Relaxed structures: LiPd2BiO4

In LiPd2BiO4, a fraction x of the Bi atoms was replaced by As. Every composition used one cell of 16 atoms with 2 of these sites, and the atoms and the lattice relaxed.

LiPd2BiO4 (P4/nmm), relaxed in PBE (Quantum ESPRESSO):
{"group": "P4/nmm", "origin": 2, "cell": {"a": 6.986, "c": 4.42}, "sites": [["Bi", "2c", 0.25, 0.25, 0.5102], ["Li", "2b", 0.25, 0.75, 0.5], ["O", "8i", 0.0244, 0.75, 0.7626], ["Pd", "4d", 0, 0, 0]]}
